Computed properties of Mn5Fe2Pt7 (P4/mmm)

This crystal was built from Mn5Fe2Ni7 (P4/mmm; itself made from NiMn by substitution) by replacing Ni by Pt.

How was it computed?
Structure relaxed by PBEsol in our DFT code. Relaxed separately: the hybrid HSE06 (our DFT code).

Computing times, on virtual CPUs of a shared AMD EPYC server
Method | k-points | One run
PBEsol (our DFT code) | 11×11×2 | 78 s on 2 CPUs
r2SCAN (our DFT code) | 11×11×2 | 1.9 min on 2 CPUs
mBEEF (VASP) | 11×11×2 | not given
HSE06 (our DFT code) | 10×10×2 | 63 s on 16 CPUs
PBEsol+DMFT (w2dynamics) | 12×12×2 | not given
One run is the wall time to compute the 14-atom cell from scratch, at fixed geometry with those k-points, plus any analysis of its bands, orbitals and charges, which differs between methods. DMFT's k-points and times are for primitive cells, which can have fewer atoms, and one run covers its bands and all the iterations of its loop.

A machine-learned potential finds that this structure, once disturbed, distorts and gains at least 47 meV per atom. PBEsol: This metal's phonons change too much with the k-mesh or smearing to give. The formation energy's elemental references include antiferromagnetic fcc Mn. HSE06 tends to make a metal's bands too wide and its moments too large, so a GGA is often nearer to measurement. The density of states is a broadened average over interpolated bands, and can be 20% or more from the value at the Fermi level itself. Bulk Mn5Fe2Pt7 was computed with parallel spins. At its relaxed geometry under PBEsol, the lower of two antiparallel starts ends about 110 meV per magnetic atom lower, so the moment, gap and stability given are not the ground state's.

What does the calculation predict?
Method | Formation energy (eV/atom) | Spin moment per atom (μB) | Volume per atom (Å³) | Density of states within 0.4 eV of E_F (states/eV per atom)
PBEsol | −0.164 | 2.01 | 14.27 | 0.79
HSE06 | −0.679 | 2.24 | 15.12 | 0.31

It has no band gap in PBEsol, and the states at the Fermi level are mainly Fe d, Pt d and Mn d. It has none in HSE06 either. Dynamical mean-field theory (PBEsol+DMFT in w2dynamics; U = 6.6 eV and J = 0.82 eV on Fe d; U = 6 eV and J = 0.76 eV on Mn d) describes the paramagnet at 600 K. Such results depend on U and J. The paramagnet is a bad metal, in which d electrons of Mn scatter too strongly to form quasiparticles, so it has no mass enhancement. It has unscreened d moments of up to 4.0 μB.

What is known of its stability?
At 0 K, PBEsol finds it unstable against strain.

Where are the atoms?
The crystal is tetragonal (P4/mmm). Its primitive cell in extended XYZ format, in Å:
14
Lattice="-3.179 0 0 0 -3.179 0 0 0 19.7711" pbc="T T T"
Mn 0 0 13.989
Mn 0 0 16.879
Mn 0 0 0
Mn 0 0 2.892
Mn 0 0 5.782
Fe 0 0 8.621
Fe 0 0 11.15
Pt -1.589 -1.589 15.451
Pt -1.589 -1.589 18.33
Pt -1.589 -1.589 1.441
Pt -1.589 -1.589 4.32
Pt -1.589 -1.589 7.174
Pt -1.589 -1.589 9.886
Pt -1.589 -1.589 12.597